Relaxed structures: Ga6AlP3As4

In Ga6AlP3As4, every As atom was replaced by Sb or Bi. Each began in the structure of Ga6AlP3As4, and the atoms and the lattice relaxed within its symmetry.

Ga6AlP3As4 (R3m), relaxed in r2SCAN:
{"group": "R3m", "cell": {"a": 3.942, "c": 67.635}, "sites": [["Al", "3a", 0, 0, 0.5715], ["As", "3a", 0, 0, 0.2506], ["As", "3a", 0, 0, 0.5352], ["As", "3a", 0, 0, 0.8197], ["As", "3a", 0, 0, 0.966], ["Ga", "3a", 0, 0, 0.0023], ["Ga", "3a", 0, 0, 0.1406], ["Ga", "3a", 0, 0, 0.2869], ["Ga", "3a", 0, 0, 0.4278], ["Ga", "3a", 0, 0, 0.715], ["Ga", "3a", 0, 0, 0.8559], ["P", "3a", 0, 0, 0.1056], ["P", "3a", 0, 0, 0.3928], ["P", "3a", 0, 0, 0.68]]}

Ga6AlP3Sb4 (R3m), relaxed in PBEsol:
{"group": "R3m", "cell": {"a": 4.125, "c": 70.958}, "sites": [["Al", "3a", 0, 0, 0.5713], ["Ga", "3a", 0, 0, 0.0071], ["Ga", "3a", 0, 0, 0.1356], ["Ga", "3a", 0, 0, 0.2893], ["Ga", "3a", 0, 0, 0.4262], ["Ga", "3a", 0, 0, 0.7166], ["Ga", "3a", 0, 0, 0.8532], ["P", "3a", 0, 0, 0.1025], ["P", "3a", 0, 0, 0.3928], ["P", "3a", 0, 0, 0.6832], ["Sb", "3a", 0, 0, 0.2523], ["Sb", "3a", 0, 0, 0.5339], ["Sb", "3a", 0, 0, 0.8163], ["Sb", "3a", 0, 0, 0.9698]]}

Ga6AlP3Bi4 (R3m), relaxed in PBEsol:
{"group": "R3m", "cell": {"a": 4.197, "c": 72.869}, "sites": [["Al", "3a", 0, 0, 0.4287], ["Bi", "3a", 0, 0, 0.0282], ["Bi", "3a", 0, 0, 0.1851], ["Bi", "3a", 0, 0, 0.4663], ["Bi", "3a", 0, 0, 0.7469], ["Ga", "3a", 0, 0, 0.1481], ["Ga", "3a", 0, 0, 0.2828], ["Ga", "3a", 0, 0, 0.5749], ["Ga", "3a", 0, 0, 0.7096], ["Ga", "3a", 0, 0, 0.867], ["Ga", "3a", 0, 0, 0.9904], ["P", "3a", 0, 0, 0.3154], ["P", "3a", 0, 0, 0.6073], ["P", "3a", 0, 0, 0.8991]]}

Ga6AlP3Sb4 (R3m), held on the lattice of Ga6AlP3As4, relaxed in r2SCAN:
{"group": "R3m", "cell": {"a": 3.943, "c": 67.621}, "sites": [["Al", "3a", 0, 0, 0.4288], ["Ga", "3a", 0, 0, 0.147], ["Ga", "3a", 0, 0, 0.2831], ["Ga", "3a", 0, 0, 0.5738], ["Ga", "3a", 0, 0, 0.7105], ["Ga", "3a", 0, 0, 0.8648], ["Ga", "3a", 0, 0, 0.9925], ["P", "3a", 0, 0, 0.3169], ["P", "3a", 0, 0, 0.6075], ["P", "3a", 0, 0, 0.8981], ["Sb", "3a", 0, 0, 0.0297], ["Sb", "3a", 0, 0, 0.1838], ["Sb", "3a", 0, 0, 0.466], ["Sb", "3a", 0, 0, 0.7474]]}

Ga6AlP3Sb4 (R3m), held on the lattice of Ga6AlP3As4, relaxed in PBEsol:
{"group": "R3m", "cell": {"a": 3.936, "c": 67.509}, "sites": [["Al", "3a", 0, 0, 0.5712], ["Ga", "3a", 0, 0, 0.008], ["Ga", "3a", 0, 0, 0.1348], ["Ga", "3a", 0, 0, 0.2897], ["Ga", "3a", 0, 0, 0.426], ["Ga", "3a", 0, 0, 0.717], ["Ga", "3a", 0, 0, 0.8527], ["P", "3a", 0, 0, 0.1015], ["P", "3a", 0, 0, 0.3923], ["P", "3a", 0, 0, 0.6833], ["Sb", "3a", 0, 0, 0.2528], ["Sb", "3a", 0, 0, 0.5339], ["Sb", "3a", 0, 0, 0.816], ["Sb", "3a", 0, 0, 0.9706]]}
